Relaxed structures: W2RuCuAl4

One point defect at a time was put into W2RuCuAl4: Al vacancy (next to 6 Al, 2 Ru and 4 W); Cu-on-W antisite (14-fold site). The perfect cell has 32 atoms. Its lattice was held, and the atoms relaxed.

A neutral Al vacancy (next to 6 Al, 2 Ru and 4 W) in W2RuCuAl4 (Pmm2), 32-atom cell, relaxed in r2SCAN:
{"group": "Fmm2", "cell": {"a": 8.691, "b": 11.74, "c": 17.846}, "sites": [["Al", "4a", 0, 0, 0.3936], ["Al", "8b", 0.25, 0.25, 0.2371], ["Al", "8b", 0.25, 0.25, 0.4955], ["Al", "8c", 0, 0.1229, 0.2588], ["Al", "8c", 0, 0.1237, 0.7585], ["Al", "8c", 0, 0.2386, 0.3901], ["Al", "8d", 0.246, 0, 0.0032], ["Al", "8d", 0.2483, 0, 0.7288], ["Cu", "16e", 0.2493, 0.1311, 0.6107], ["Ru", "8c", 0, 0.1241, 0.5084], ["Ru", "8c", 0, 0.127, 0.0046], ["W", "4a", 0, 0, 0.1303], ["W", "4a", 0, 0, 0.6318], ["W", "8c", 0, 0.2479, 0.1322], ["W", "16e", 0.2346, 0.1096, 0.8684]]}

A neutral Al vacancy (next to 6 Al, 2 Ru and 4 W) in W2RuCuAl4 (Pmm2), 32-atom cell, relaxed in PBEsol:
{"group": "Fmm2", "cell": {"a": 8.662, "b": 11.736, "c": 17.812}, "sites": [["Al", "4a", 0, 0, 0.3938], ["Al", "8b", 0.25, 0.25, 0.2373], ["Al", "8b", 0.25, 0.25, 0.4952], ["Al", "8c", 0, 0.1228, 0.2585], ["Al", "8c", 0, 0.1232, 0.759], ["Al", "8c", 0, 0.2384, 0.39], ["Al", "8d", 0.2456, 0, 0.0034], ["Al", "8d", 0.2483, 0, 0.7285], ["Cu", "16e", 0.2493, 0.1316, 0.6105], ["Ru", "8c", 0, 0.1241, 0.5088], ["Ru", "8c", 0, 0.1271, 0.0045], ["W", "4a", 0, 0, 0.1299], ["W", "4a", 0, 0, 0.6318], ["W", "8c", 0, 0.248, 0.1323], ["W", "16e", 0.2341, 0.1093, 0.8686]]}

A neutral Al vacancy (next to 6 Al, 2 Ru and 4 W) in W2RuCuAl4 (Pmm2), 32-atom cell, relaxed in r2SCAN+SOC:
{"group": "Fmm2", "cell": {"a": 8.691, "b": 11.741, "c": 17.847}, "sites": [["Al", "4a", 0, 0, 0.3938], ["Al", "8b", 0.25, 0.25, 0.2368], ["Al", "8b", 0.25, 0.25, 0.4955], ["Al", "8c", 0, 0.123, 0.2591], ["Al", "8c", 0, 0.1237, 0.7588], ["Al", "8c", 0, 0.2391, 0.3903], ["Al", "8d", 0.2461, 0, 0.0027], ["Al", "8d", 0.2483, 0, 0.7289], ["Cu", "16e", 0.2493, 0.1307, 0.6106], ["Ru", "8c", 0, 0.1242, 0.5085], ["Ru", "8c", 0, 0.1268, 0.0048], ["W", "4a", 0, 0, 0.1304], ["W", "4a", 0, 0, 0.6319], ["W", "8c", 0, 0.2478, 0.1323], ["W", "16e", 0.2352, 0.1102, 0.8681]]}

A neutral Cu-on-W antisite (14-fold site) in W2RuCuAl4 (Pmm2), 32-atom cell, relaxed in r2SCAN:
{"group": "Fmm2", "cell": {"a": 8.691, "b": 11.74, "c": 17.846}, "sites": [["Al", "4a", 0, 0, 0.3915], ["Al", "4a", 0, 0, 0.8931], ["Al", "8b", 0.25, 0.25, 0.2287], ["Al", "8b", 0.25, 0.25, 0.4986], ["Al", "8c", 0, 0.1253, 0.7602], ["Al", "8c", 0, 0.1315, 0.2602], ["Al", "8c", 0, 0.2469, 0.8963], ["Al", "8d", 0.2474, 0, 0.7339], ["Al", "8d", 0.25, 0, 0.994], ["Cu", "4a", 0, 0, 0.1427], ["Cu", "16e", 0.2419, 0.1193, 0.1118], ["Ru", "8c", 0, 0.1238, 0.5089], ["Ru", "8c", 0, 0.1239, 0.0113], ["W", "4a", 0, 0, 0.6336], ["W", "8c", 0, 0.2459, 0.6284], ["W", "16e", 0.2487, 0.1283, 0.3627]]}

A neutral Cu-on-W antisite (14-fold site) in W2RuCuAl4 (Pmm2), 32-atom cell, relaxed in PBEsol:
{"group": "Fmm2", "cell": {"a": 8.662, "b": 11.736, "c": 17.812}, "sites": [["Al", "4a", 0, 0, 0.3918], ["Al", "4a", 0, 0, 0.8932], ["Al", "8b", 0.25, 0.25, 0.2286], ["Al", "8b", 0.25, 0.25, 0.4987], ["Al", "8c", 0, 0.1255, 0.7601], ["Al", "8c", 0, 0.1313, 0.2603], ["Al", "8c", 0, 0.2469, 0.8964], ["Al", "8d", 0.2472, 0, 0.7338], ["Al", "8d", 0.2499, 0, 0.9939], ["Cu", "4a", 0, 0, 0.1422], ["Cu", "16e", 0.2422, 0.1192, 0.1115], ["Ru", "8c", 0, 0.1237, 0.0117], ["Ru", "8c", 0, 0.1238, 0.5094], ["W", "4a", 0, 0, 0.6336], ["W", "8c", 0, 0.2462, 0.6286], ["W", "16e", 0.2486, 0.1282, 0.3626]]}

A neutral Cu-on-W antisite (14-fold site) in W2RuCuAl4 (Pmm2), 32-atom cell, relaxed in r2SCAN+SOC:
{"group": "Fmm2", "cell": {"a": 8.691, "b": 11.741, "c": 17.847}, "sites": [["Al", "4a", 0, 0, 0.3915], ["Al", "4a", 0, 0, 0.8932], ["Al", "8b", 0.25, 0.25, 0.2286], ["Al", "8b", 0.25, 0.25, 0.4987], ["Al", "8c", 0, 0.1253, 0.7603], ["Al", "8c", 0, 0.1315, 0.2603], ["Al", "8c", 0, 0.2469, 0.8964], ["Al", "8d", 0.2476, 0, 0.7339], ["Al", "8d", 0.25, 0, 0.9939], ["Cu", "4a", 0, 0, 0.1428], ["Cu", "16e", 0.2418, 0.1191, 0.1117], ["Ru", "8c", 0, 0.1237, 0.5089], ["Ru", "8c", 0, 0.1239, 0.0113], ["W", "4a", 0, 0, 0.6336], ["W", "8c", 0, 0.2459, 0.6286], ["W", "16e", 0.2487, 0.1285, 0.3627]]}
